Relaxed structures from a DFT study of interstitial Si in GaN (P63mc)

They can include metastable forms and reference structures, such as a clean host or a free molecule. Learned potentials proposed many of the starting structures, and made any amorphous part.

A periodic cell (Ga36N36Si, charge +2), relaxed in r2SCAN:
73
Lattice="9.5516 0 0 4.7758 8.2719 0 0 0 10.3689" pbc="T T T"
Ga 4.753 4.616 0.004
Si 1.639 0.894 1.652
N 3.17 1.897 1.708
N 6.306 7.34 1.708
N 9.652 1.775 1.888
N 6.388 1.85 1.935
N 7.957 4.57 1.934
N 11.117 4.616 1.94
N 9.517 7.371 1.934
N 12.703 7.362 1.941
N 4.759 4.606 1.951
Ga 4.763 0.961 2.483
Ga 3.147 3.679 2.539
Ga 7.915 6.423 2.483
Ga 4.754 6.465 2.541
Ga 7.992 0.914 2.568
Ga 9.57 3.647 2.568
Ga 6.349 3.684 2.572
Ga 11.109 6.451 2.574
Ga 2.425 0.431 3.756
N 4.651 0.97 4.503
N 7.934 0.951 4.514
N 3.133 3.707 4.51
N 6.328 3.703 4.512
N 9.515 3.689 4.518
N 4.73 6.47 4.513
N 7.859 6.52 4.509
N 11.091 6.469 4.516
Ga 6.337 1.871 5.138
Ga 4.736 4.623 5.124
Ga 7.92 4.609 5.139
Ga 11.091 4.636 5.152
Ga 9.522 7.375 5.163
Ga 12.679 7.385 5.151
N 1.569 0.934 5.339
Ga 9.45 1.901 5.253
Ga 3.256 2.047 5.435
Ga 6.23 7.187 5.443
N 6.326 1.861 7.082
N 4.737 4.617 7.069
N 7.916 4.617 7.083
N 11.091 4.63 7.098
N 9.504 7.378 7.095
N 12.68 7.381 7.095
N 9.445 1.9 7.232
N 3.211 1.919 7.341
N 6.314 7.286 7.349
Ga 1.544 0.947 7.449
Ga 6.321 3.7 7.736
Ga 4.806 0.913 7.777
Ga 7.884 0.93 7.768
Ga 9.504 3.736 7.769
Ga 3.142 3.801 7.785
Ga 4.646 6.406 7.786
Ga 7.981 6.407 7.78
Ga 11.096 6.462 7.755
N 4.81 0.913 9.697
N 7.917 0.922 9.71
N 6.336 3.699 9.699
N 9.531 3.722 9.711
N 3.154 3.787 9.692
N 4.676 6.417 9.693
N 7.985 6.413 9.7
N 11.108 6.461 9.705
N 1.595 0.928 10.097
Ga 3.264 1.945 10.121
Ga 6.324 7.246 10.12
Ga 9.464 1.896 10.234
Ga 6.359 1.866 10.351
Ga 7.934 4.596 10.352
Ga 11.112 4.64 10.363
Ga 9.533 7.368 10.352
Ga 12.688 7.366 10.364

A periodic cell (Ga36N36Si, charge +4), relaxed in r2SCAN:
73
Lattice="9.5516 0 0 4.7758 8.2719 0 0 0 10.3689" pbc="T T T"
Ga 4.755 4.613 0.018
Si 1.482 0.985 1.5
N 9.579 1.82 1.847
N 6.402 1.874 1.904
N 7.942 4.539 1.903
N 11.118 4.591 1.943
N 9.548 7.348 1.924
N 12.725 7.373 1.943
N 3.027 1.731 1.972
N 4.746 4.612 1.967
N 6.378 7.547 1.972
Ga 4.906 0.919 2.471
Ga 8.02 6.314 2.471
Ga 7.974 0.914 2.584
Ga 3.134 3.687 2.616
Ga 6.33 3.693 2.587
Ga 9.561 3.664 2.584
Ga 11.154 6.426 2.588
Ga 4.74 6.472 2.616
Ga 2.728 0.263 3.549
N 4.599 0.922 4.459
N 7.911 0.952 4.518
N 6.315 3.713 4.519
N 9.506 3.713 4.518
N 11.108 6.46 4.524
N 7.873 6.595 4.462
N 3.139 3.709 4.552
N 4.732 6.465 4.553
N 1.586 0.929 4.843
Ga 6.322 1.881 5.142
Ga 7.905 4.621 5.142
Ga 9.487 1.883 5.176
Ga 4.729 4.629 5.179
Ga 11.1 4.636 5.179
Ga 9.561 7.353 5.205
Ga 12.685 7.381 5.177
Ga 3.147 2.003 5.391
Ga 6.213 7.312 5.392
N 6.301 1.86 7.077
N 4.725 4.623 7.124
N 7.904 4.637 7.078
N 11.105 4.623 7.12
N 9.512 7.372 7.126
N 12.693 7.37 7.117
N 9.491 1.873 7.157
N 3.151 1.882 7.302
N 6.316 7.358 7.302
Ga 7.885 0.928 7.715
Ga 1.523 0.959 7.7
Ga 6.314 3.704 7.73
Ga 9.505 3.735 7.715
Ga 4.772 0.919 7.773
Ga 3.14 3.764 7.807
Ga 4.68 6.427 7.807
Ga 7.956 6.432 7.774
Ga 11.112 6.452 7.766
N 4.787 0.911 9.726
N 7.894 0.917 9.666
N 6.329 3.702 9.689
N 9.523 3.746 9.667
N 7.973 6.431 9.728
N 11.133 6.447 9.716
N 3.155 3.73 9.755
N 4.725 6.44 9.755
N 1.549 0.951 10.046
Ga 3.278 1.913 10.197
Ga 9.355 1.959 10.199
Ga 6.356 7.243 10.201
Ga 6.357 1.877 10.316
Ga 7.921 4.589 10.316
Ga 9.562 7.349 10.334
Ga 11.108 4.631 10.367
Ga 12.696 7.375 10.366

A periodic cell (Ga36N36Si), relaxed in r2SCAN:
73
Lattice="9.5516 0 0 4.7758 8.2719 0 0 0 10.3689" pbc="T T T"
Ga 7.941 4.734 0.016
Ga 6.362 7.301 0.036
Ga 12.892 7.522 0.037
Ga 3.174 1.865 0.051
Si 9.771 1.052 0.626
N 6.43 1.8 1.945
N 11.159 4.542 1.931
N 4.804 4.573 1.93
N 8.019 4.553 1.949
N 9.576 7.324 1.949
N 3.243 1.813 1.999
N 6.437 7.297 2.015
N 12.72 7.285 2.035
N 9.735 1.73 2.251
Ga 6.396 3.658 2.55
Ga 4.828 0.878 2.595
Ga 9.607 3.625 2.607
Ga 3.215 3.658 2.591
Ga 4.803 6.41 2.598
Ga 8.024 6.392 2.626
Ga 11.141 6.38 2.583
Ga 7.986 0.846 2.659
Ga 1.785 0.818 2.798
N 4.781 0.901 4.537
N 3.212 3.662 4.54
N 6.38 3.688 4.485
N 4.82 6.423 4.549
N 11.142 6.423 4.527
N 7.969 0.915 4.601
N 9.574 3.676 4.576
N 7.99 6.443 4.567
N 1.649 0.894 4.693
Ga 6.345 1.866 5.117
Ga 7.955 4.603 5.139
Ga 12.752 7.303 5.138
Ga 9.581 1.836 5.2
Ga 4.797 4.588 5.178
Ga 11.19 4.608 5.159
Ga 9.584 7.348 5.214
Ga 3.231 1.843 5.251
Ga 6.395 7.324 5.257
N 6.272 1.904 7.025
N 4.774 4.595 7.123
N 11.209 4.646 7.088
N 7.905 4.656 7.069
N 12.757 7.307 7.058
N 3.163 1.847 7.189
N 9.511 1.892 7.207
N 6.364 7.384 7.196
N 9.574 7.363 7.166
Ga 7.822 0.877 7.52
Ga 9.566 3.846 7.585
Ga 6.362 3.693 7.748
Ga 4.772 0.936 7.805
Ga 1.565 0.951 7.845
Ga 3.189 3.686 7.787
Ga 4.777 6.427 7.77
Ga 7.964 6.465 7.799
Ga 11.185 6.464 7.831
N 7.502 0.843 9.355
N 9.515 4.084 9.478
N 4.686 0.932 9.746
Ga 8.773 2.345 9.654
N 3.178 3.676 9.737
N 6.408 3.681 9.723
N 4.807 6.382 9.693
N 7.963 6.514 9.739
N 1.636 0.913 9.839
N 11.233 6.49 9.776
Ga 11.157 4.647 10.341
Ga 6.242 1.827 10.366
Ga 4.764 4.597 10.35
Ga 9.601 7.365 10.363

A periodic cell (Ga36N36Si, charge +1, atomic moments summing to 0.6 μB), relaxed in r2SCAN:
73
Lattice="9.5516 0 0 4.7758 8.2719 0 0 0 10.3689" pbc="T T T"
Ga 6.247 1.835 0.001
Ga 7.943 4.668 0.014
Ga 6.407 7.261 0.03
Ga 3.22 1.875 0.069
Si 9.881 1.091 0.63
N 6.435 1.827 1.945
N 4.805 4.599 1.934
N 11.171 4.571 1.945
N 9.582 7.344 1.943
N 3.255 1.836 2.013
N 8.015 4.569 1.954
N 6.431 7.34 2.004
N 12.752 7.351 1.97
N 9.751 1.772 2.215
Ga 4.838 0.895 2.6
Ga 3.224 3.68 2.606
Ga 6.393 3.681 2.563
Ga 9.61 3.671 2.624
Ga 4.809 6.432 2.592
Ga 8.025 6.412 2.617
Ga 11.16 6.419 2.565
Ga 7.99 0.895 2.656
Ga 1.801 0.853 2.823
N 4.779 0.913 4.539
N 6.376 3.702 4.496
N 4.817 6.434 4.538
N 11.149 6.436 4.508
N 7.972 0.927 4.602
N 3.213 3.673 4.551
N 9.57 3.679 4.587
N 7.985 6.455 4.559
N 1.635 0.912 4.713
Ga 6.339 1.881 5.117
Ga 7.952 4.615 5.142
Ga 12.754 7.307 5.128
Ga 9.569 1.847 5.228
Ga 4.795 4.602 5.185
Ga 11.188 4.617 5.155
Ga 9.583 7.358 5.2
Ga 3.232 1.857 5.259
Ga 6.391 7.331 5.253
N 6.266 1.905 7.031
N 4.77 4.604 7.135
N 11.194 4.635 7.089
N 7.907 4.651 7.076
N 12.742 7.281 7.051
N 3.159 1.851 7.197
N 6.36 7.38 7.198
N 9.567 7.366 7.154
N 9.488 1.875 7.288
Ga 7.767 0.829 7.502
Ga 9.559 3.861 7.611
Ga 1.589 0.933 7.847
Ga 4.765 0.934 7.807
Ga 3.186 3.691 7.793
Ga 6.356 3.697 7.753
Ga 4.773 6.433 7.775
Ga 11.159 6.447 7.811
Ga 7.963 6.461 7.785
N 7.488 0.788 9.375
Ga 8.843 2.163 9.477
N 9.501 3.94 9.538
N 4.699 0.922 9.746
N 3.177 3.679 9.743
N 6.381 3.679 9.723
N 4.79 6.428 9.716
N 7.978 6.458 9.728
N 11.177 6.429 9.755
N 1.692 0.894 9.862
Ga 4.76 4.609 10.358
Ga 11.137 4.599 10.359
Ga 9.582 7.359 10.361
Ga 12.775 7.434 10.353

A periodic cell (Ga36N36Si, charge +3, atomic moments summing to 0.8 μB), relaxed in r2SCAN:
73
Lattice="9.5516 0 0 4.7758 8.2719 0 0 0 10.3689" pbc="T T T"
Ga 4.75 4.617 0.014
Si 1.497 0.981 1.482
N 9.582 1.819 1.847
N 3.029 1.815 1.855
N 6.365 1.861 1.926
N 7.935 4.582 1.925
N 11.112 4.6 1.941
N 9.576 7.336 1.897
N 12.716 7.374 1.94
N 6.31 7.51 1.862
N 4.745 4.614 1.962
Ga 4.832 0.901 2.51
Ga 8.006 6.388 2.512
Ga 7.962 0.918 2.582
Ga 3.13 3.691 2.591
Ga 6.332 3.693 2.59
Ga 9.551 3.673 2.582
Ga 11.148 6.431 2.581
Ga 4.736 6.475 2.592
Ga 2.677 0.286 3.572
N 4.678 0.957 4.527
N 7.933 0.951 4.52
N 3.142 3.7 4.538
N 6.327 3.703 4.521
N 9.515 3.69 4.521
N 4.739 6.463 4.538
N 7.881 6.503 4.533
N 11.106 6.46 4.52
N 1.583 0.925 4.915
Ga 6.342 1.877 5.157
Ga 9.495 1.875 5.202
Ga 4.741 4.62 5.156
Ga 7.916 4.601 5.158
Ga 11.1 4.63 5.163
Ga 9.549 7.359 5.199
Ga 12.689 7.38 5.162
Ga 3.178 1.992 5.394
Ga 6.235 7.285 5.397
N 6.324 1.863 7.099
N 4.737 4.616 7.103
N 7.912 4.616 7.101
N 11.104 4.622 7.106
N 9.514 7.371 7.127
N 12.694 7.372 7.104
N 9.498 1.869 7.187
N 3.161 1.883 7.306
N 6.318 7.347 7.309
Ga 7.892 0.924 7.734
Ga 1.535 0.951 7.725
Ga 6.32 3.699 7.748
Ga 9.512 3.731 7.735
Ga 4.784 0.92 7.771
Ga 3.144 3.77 7.786
Ga 4.676 6.419 7.788
Ga 7.961 6.42 7.772
Ga 11.113 6.451 7.755
N 4.783 0.917 9.715
N 7.889 0.918 9.683
N 6.329 3.702 9.709
N 3.154 3.756 9.721
N 9.52 3.752 9.684
N 4.704 6.431 9.723
N 7.968 6.434 9.718
N 11.129 6.45 9.7
N 1.546 0.956 10.01
Ga 3.281 1.943 10.19
Ga 9.358 1.959 10.203
Ga 6.335 7.233 10.191
Ga 6.344 1.871 10.338
Ga 7.92 4.606 10.339
Ga 9.557 7.355 10.329
Ga 11.11 4.639 10.366
Ga 12.69 7.37 10.365

A periodic cell (Ga36N36Si, charge +4), relaxed in r2SCAN:
73
Lattice="9.5516 0 0 4.7758 8.2719 0 0 0 10.3689" pbc="T T T"
Ga 3.124 1.862 0.017
Ga 6.346 1.861 0.042
Ga 9.485 1.858 0.018
Ga 7.912 4.581 0.021
Ga 9.512 7.345 0.019
N 4.735 4.614 1.922
N 11.081 4.593 1.898
N 6.315 7.358 1.929
N 12.702 7.361 1.921
N 6.305 1.838 1.983
N 9.493 1.842 1.971
N 3.117 1.853 1.985
N 7.904 4.596 1.973
N 9.501 7.34 1.991
Ga 1.522 0.909 2.527
Ga 4.715 0.921 2.546
Ga 3.131 3.73 2.498
Ga 4.726 6.439 2.521
Ga 7.884 6.432 2.526
Ga 11.136 6.412 2.497
Ga 7.899 0.919 2.578
Ga 6.308 3.678 2.579
Ga 9.506 3.685 2.571
N 7.891 0.923 4.533
N 6.307 3.669 4.534
N 9.511 3.689 4.534
N 3.142 3.798 4.469
N 11.201 6.386 4.469
N 4.822 6.496 4.543
N 1.545 0.768 4.579
N 4.662 0.888 4.59
N 7.779 6.528 4.584
Ga 3.098 2.033 4.947
Ga 9.652 7.234 4.931
Si 6.232 7.313 5.06
Ga 6.314 1.843 5.194
Ga 9.456 1.849 5.177
Ga 4.763 4.608 5.175
Ga 7.89 4.561 5.18
Ga 11.085 4.596 5.185
Ga 12.71 7.389 5.177
Ga 3.282 0.077 6.265
N 6.394 7.404 6.896
N 3.131 1.801 7.093
N 6.337 1.854 7.135
N 9.472 1.862 7.111
N 4.739 4.605 7.11
N 7.91 4.565 7.112
N 11.093 4.598 7.121
N 9.467 7.374 7.107
N 12.696 7.366 7.112
Ga 7.911 0.931 7.792
Ga 3.142 3.717 7.773
Ga 6.324 3.679 7.793
Ga 9.5 3.68 7.786
Ga 4.695 6.421 7.763
Ga 11.128 6.427 7.773
Ga 1.422 1.021 7.857
Ga 7.934 6.284 7.866
Ga 4.877 1.011 7.956
N 1.538 0.928 9.74
N 7.911 0.935 9.728
N 3.144 3.676 9.701
N 6.326 3.68 9.728
N 9.498 3.682 9.72
N 7.909 6.436 9.747
N 4.749 6.453 9.678
N 11.092 6.453 9.703
N 4.731 0.93 9.817
Ga 4.742 4.607 10.337
Ga 11.089 4.599 10.325
Ga 12.698 7.372 10.336
Ga 6.315 7.36 10.358

A periodic cell (Ga36N36Si, charge +4), relaxed in r2SCAN:
73
Lattice="9.5516 0 0 4.7758 8.2719 0 0 0 10.3689" pbc="T T T"
Ga 7.877 4.603 0.012
Ga 6.341 7.264 0.014
N 3.203 1.842 1.936
N 6.307 1.844 1.872
N 4.769 4.582 1.917
N 11.165 4.595 1.935
N 9.523 7.326 1.897
N 12.719 7.284 1.873
N 7.913 4.592 1.962
N 6.351 7.298 1.964
N 9.52 1.807 2.246
Ga 1.702 0.839 2.42
Ga 7.767 0.799 2.405
Ga 9.545 3.792 2.406
Ga 4.775 0.879 2.523
Ga 3.202 3.677 2.544
Ga 11.117 6.439 2.522
Ga 6.332 3.657 2.573
Ga 4.75 6.398 2.573
Ga 7.95 6.417 2.596
Si 9.455 1.773 4.071
N 8.001 0.935 4.418
N 4.827 0.877 4.481
N 1.446 1.028 4.548
N 3.201 3.679 4.499
N 6.375 3.658 4.518
N 4.77 6.437 4.518
N 7.947 6.415 4.543
N 11.141 6.486 4.479
N 9.582 3.478 4.552
Ga 3.333 1.842 5.048
Ga 11.224 4.71 5.048
Ga 6.398 1.844 5.156
Ga 4.803 4.604 5.163
Ga 7.941 4.557 5.194
Ga 6.335 7.34 5.194
Ga 9.532 7.332 5.16
Ga 12.762 7.364 5.155
Ga 10.693 2.486 6.128
N 3.008 1.837 7.03
N 11.065 4.433 7.034
N 6.326 1.804 7.091
N 4.745 4.566 7.098
N 7.922 4.562 7.133
N 6.33 7.319 7.131
N 9.501 7.315 7.091
N 12.696 7.319 7.09
N 9.553 1.827 7.426
Ga 4.737 0.875 7.716
Ga 11.094 6.41 7.714
Ga 7.904 0.876 7.759
Ga 6.322 3.647 7.755
Ga 3.198 3.675 7.78
Ga 4.737 6.392 7.755
Ga 7.919 6.398 7.759
Ga 1.558 0.752 7.977
Ga 9.404 3.715 7.974
N 4.727 0.896 9.653
N 7.918 0.887 9.738
N 3.157 3.653 9.7
N 6.34 3.659 9.694
N 4.754 6.406 9.695
N 7.927 6.406 9.703
N 11.108 6.391 9.651
N 1.577 0.874 9.886
N 9.514 3.671 9.886
Ga 6.309 1.83 10.291
Ga 9.5 1.798 10.301
Ga 4.758 4.577 10.335
Ga 9.518 7.324 10.306
Ga 12.707 7.295 10.29
Ga 3.197 1.836 10.352
Ga 11.155 4.598 10.35

A periodic cell (Ga36N36Si, charge +1, atomic moments summing to 0.7 μB), relaxed in r2SCAN:
73
Lattice="9.5516 0 0 4.7758 8.2719 0 0 0 10.3689" pbc="T T T"
Ga 9.549 1.057 1.063
N 3.162 1.823 1.918
N 6.372 1.825 1.918
N 4.768 4.596 1.919
N 7.974 4.551 1.913
N 11.117 4.554 1.911
N 9.547 7.332 1.923
N 6.409 7.331 1.979
N 12.691 7.344 1.963
Ga 4.768 0.9 2.53
Ga 3.179 3.673 2.549
Ga 6.358 3.675 2.55
Ga 9.545 3.721 2.649
Ga 4.771 6.433 2.564
Ga 7.987 6.386 2.565
Ga 11.11 6.391 2.559
Ga 1.774 0.827 2.805
Ga 7.763 0.835 2.803
N 9.546 1.804 2.768
N 4.773 0.908 4.479
N 3.185 3.683 4.495
N 6.361 3.683 4.497
N 4.773 6.435 4.511
N 7.974 6.424 4.51
N 11.126 6.426 4.505
N 9.548 3.747 4.644
N 1.677 0.875 4.724
N 7.87 0.879 4.72
Ga 9.55 1.834 4.824
Ga 4.772 4.6 5.15
Ga 3.26 1.877 5.183
Ga 6.285 1.878 5.183
Ga 7.923 4.617 5.171
Ga 11.174 4.618 5.167
Ga 6.381 7.273 5.186
Ga 12.717 7.275 5.182
Ga 9.55 7.353 5.164
N 3.238 1.881 7.092
N 6.293 1.88 7.091
N 4.768 4.601 7.101
N 7.903 4.631 7.101
N 11.183 4.628 7.096
N 6.359 7.305 7.102
N 12.727 7.3 7.097
N 9.543 7.361 7.122
Ga 7.846 0.876 7.548
N 9.537 1.858 7.49
Ga 1.683 0.883 7.55
Ga 9.543 3.809 7.588
Ga 4.766 0.921 7.782
Ga 3.191 3.692 7.764
Ga 6.344 3.691 7.766
Ga 4.768 6.423 7.76
Ga 7.95 6.446 7.779
Ga 11.134 6.443 7.776
Si 9.541 1.901 9.414
N 1.622 0.977 9.478
N 7.914 0.959 9.477
N 9.551 3.694 9.551
N 4.771 0.924 9.727
N 3.183 3.685 9.714
N 6.364 3.683 9.713
N 4.771 6.427 9.695
N 7.941 6.446 9.723
N 11.148 6.442 9.722
Ga 3.157 1.846 10.312
Ga 6.386 1.842 10.312
Ga 4.774 4.605 10.342
Ga 7.967 4.584 10.325
Ga 11.131 4.582 10.323
Ga 6.329 7.409 10.336
Ga 9.546 7.352 10.346
Ga 12.758 7.4 10.322

A periodic cell (Ga36N36Si, charge +1, atomic moments summing to 0.6 μB), relaxed in r2SCAN:
73
Lattice="9.5516 0 0 4.7758 8.2719 0 0 0 10.3689" pbc="T T T"
Ga 6.325 1.726 0.048
Ga 3.155 1.827 0.013
Ga 9.512 1.909 0.006
Ga 11.273 4.579 0.018
Ga 6.38 7.34 0.007
Ga 9.575 7.409 0.03
Ga 12.759 7.353 0.01
Ga 4.745 4.613 0.085
Si 7.633 3.842 0.633
N 3.151 1.809 1.963
N 6.3 1.805 2.019
N 9.532 1.817 1.994
N 4.704 4.576 2.03
N 11.074 4.566 1.963
N 6.336 7.308 1.962
N 9.491 7.304 1.972
N 12.703 7.337 1.954
N 7.768 4.51 2.223
Ga 1.572 0.883 2.581
Ga 4.709 0.875 2.635
Ga 7.92 0.898 2.608
Ga 3.12 3.634 2.616
Ga 4.73 6.419 2.626
Ga 7.898 6.409 2.642
Ga 11.114 6.419 2.581
Ga 9.521 3.632 2.679
Ga 6.162 3.594 2.834
N 1.592 0.902 4.525
N 11.14 6.439 4.513
N 4.756 0.92 4.576
N 7.925 0.903 4.555
N 3.188 3.65 4.555
N 9.545 3.667 4.626
N 4.752 6.414 4.571
N 7.944 6.416 4.606
N 6.334 3.654 4.724
Ga 9.54 1.774 5.145
Ga 11.18 4.619 5.138
Ga 3.159 1.823 5.215
Ga 12.72 7.343 5.202
Ga 6.327 7.357 5.174
Ga 9.565 7.352 5.159
Ga 6.35 1.8 5.264
Ga 4.735 4.596 5.271
Ga 7.947 4.587 5.252
N 9.541 1.748 7.07
N 11.24 4.642 7.052
N 6.309 7.378 7.108
N 9.599 7.386 7.092
N 3.167 1.832 7.169
N 6.37 1.846 7.209
N 4.797 4.591 7.211
N 12.737 7.345 7.153
N 8.015 4.611 7.312
Ga 9.743 3.565 7.52
Ga 7.944 6.606 7.627
Ga 1.572 0.917 7.827
Ga 4.77 0.925 7.803
Ga 7.956 0.901 7.793
Ga 3.194 3.672 7.821
Ga 4.767 6.43 7.812
Ga 11.152 6.437 7.773
Ga 6.361 3.667 7.864
N 10.036 3.531 9.393
Ga 8.664 4.904 9.471
N 8.018 6.69 9.553
N 4.755 0.926 9.745
N 7.947 0.901 9.734
N 11.142 6.426 9.745
N 1.56 0.902 9.769
N 3.266 3.659 9.76
N 4.79 6.418 9.763
N 6.263 3.617 9.879

A periodic cell (Ga70N70Si, charge +2), relaxed in r2SCAN:
141
Lattice="9.5516 5.5146 -5.1844 3.1839 11.0292 5.1844 11.1435 -2.7573 5.1844" pbc="T T T"
N 11.113 4.632 -3.46
N 7.97 4.595 -3.255
N 9.737 7.24 -3.244
Si 11.259 6.363 -3.046
Ga 6.37 3.682 -2.618
Ga 9.552 3.694 -2.629
Ga 8.015 6.406 -2.59
Ga 12.301 5.765 -1.191
N 1.6 0.911 -0.705
N 6.361 3.685 -0.662
N 9.527 3.671 -0.655
N 15.921 3.681 -0.652
N 12.67 3.794 -0.667
N 14.198 6.434 -0.666
N 12.727 9.21 -0.651
N 7.993 6.432 -0.645
N 9.567 9.159 -0.637
N 11.134 11.944 -0.649
Ga 3.212 1.876 -0.207
Ga 6.374 1.849 -0.045
Ga 9.526 1.815 -0.003
Ga 12.721 1.848 -0.023
Ga 4.767 4.597 -0.024
Ga 7.93 4.599 0.005
Ga 17.525 4.589 -0.004
Ga 6.376 7.347 -0.01
Ga 15.91 7.358 0
Ga 7.965 10.108 -0.022
Ga 11.125 10.13 0.009
Ga 14.332 10.14 0
Ga 12.724 12.866 -0.025
Ga 14.392 4.562 0.065
Ga 9.521 7.368 0.103
N 11.182 6.41 0.18
Ga 10.953 4.434 0.325
Ga 12.783 7.593 0.326
N 3.134 1.843 1.727
N 4.762 -0.912 1.918
N 6.368 1.852 1.923
N 12.73 1.857 1.919
N 15.934 1.854 1.922
N 1.593 4.578 1.95
N 4.754 4.57 1.936
N 17.57 4.582 1.948
N 6.354 7.328 1.938
N 15.93 7.336 1.945
N 7.965 10.115 1.925
N 9.563 12.882 1.925
N 12.745 12.892 1.936
N 15.909 12.86 1.929
N 9.529 1.828 1.954
N 7.955 4.587 1.961
N 14.34 4.598 1.982
N 19.142 7.295 1.971
N 9.484 7.387 2.048
N 11.15 10.117 1.959
N 14.328 10.124 1.953
N 17.504 10.092 1.975
N 11.112 4.494 2.181
N 12.809 7.424 2.181
Ga 4.789 0.947 2.455
Ga 14.333 0.945 2.528
Ga 11.127 6.44 2.542
Ga 6.382 9.175 2.539
Ga 7.974 11.951 2.533
Ga 15.901 14.682 2.455
Ga 7.947 0.906 2.591
Ga 11.139 0.932 2.582
Ga 3.167 3.664 2.565
Ga 6.353 3.686 2.586
Ga 15.96 3.672 2.599
Ga 4.761 6.422 2.576
Ga 7.932 6.425 2.626
Ga 17.529 6.419 2.596
Ga 20.744 6.388 2.606
Ga 9.544 9.215 2.62
Ga 15.91 9.184 2.601
Ga 19.112 9.167 2.581
Ga 17.514 11.941 2.575
Ga 11.145 11.964 2.573
Ga 14.319 11.956 2.582
Ga 9.482 3.623 2.705
Ga 12.764 3.648 2.664
Ga 14.373 6.428 2.672
Ga 12.744 9.274 2.698
N 9.557 -1.84 4.533
N 7.929 0.912 4.544
N 11.138 0.917 4.543
N 14.32 0.962 4.471
N 6.342 3.663 4.541
N 15.933 3.674 4.538
N 4.767 6.437 4.528
N 11.137 6.429 4.534
N 17.515 6.428 4.542
N 3.141 9.165 4.475
N 6.387 9.166 4.492
N 15.91 9.192 4.547
N 19.104 9.189 4.531
N 7.984 11.944 4.487
N 11.137 11.947 4.528
N 14.321 11.972 4.533
N 17.496 11.978 4.528
N 20.689 11.953 4.523
N 9.518 3.648 4.623
N 12.745 3.667 4.588
N 7.947 6.405 4.569
N 14.339 6.42 4.595
N 9.554 9.196 4.563
N 12.732 9.227 4.612
Ga 4.755 10.058 4.973
Ga 11.154 -0.928 5.101
Ga 7.956 10.11 5.131
Ga 9.54 1.813 5.213
Ga 12.733 1.833 5.185
Ga 7.936 4.582 5.219
Ga 11.136 4.603 5.179
Ga 14.339 4.581 5.2
Ga 6.365 7.337 5.152
Ga 9.553 7.342 5.165
Ga 12.718 7.353 5.166
Ga 15.926 7.351 5.187
Ga 11.126 10.122 5.207
Ga 14.334 10.13 5.197
Ga 17.51 10.117 5.153
Ga 20.692 10.119 5.159
Ga 19.11 12.864 5.162
Ga 22.283 12.861 5.155
N 11.136 4.588 7.132
N 14.318 4.572 7.135
N 15.919 7.345 7.132
N 9.538 7.352 7.125
N 12.718 7.357 7.117
N 14.322 10.127 7.138
N 17.52 10.126 7.106
N 11.124 10.11 7.151
Ga 14.301 6.42 7.716
Ga 15.922 9.197 7.709
Ga 12.723 3.67 7.767
Ga 11.134 6.43 7.754
Ga 9.539 9.182 7.758
Ga 12.73 9.187 7.753
